Relaxed structures: Tl2InBr3

In Tl2InBr3, every Br atom was replaced by Cl or I. Each began in the structure of Tl2InBr3, and the atoms and the lattice relaxed within its symmetry.

Tl2InCl3 (Cmmm), held on the lattice of Tl2InBr3, relaxed in PBEsol (Quantum ESPRESSO):
{"group": "Cmmm", "cell": {"a": 5.514, "b": 16.554, "c": 3.898}, "sites": [["Cl", "2c", 0, 0.5, 0.5], ["Cl", "4j", 0, 0.1655, 0.5], ["In", "2a", 0, 0, 0], ["Tl", "4i", 0, 0.3345, 0]]}
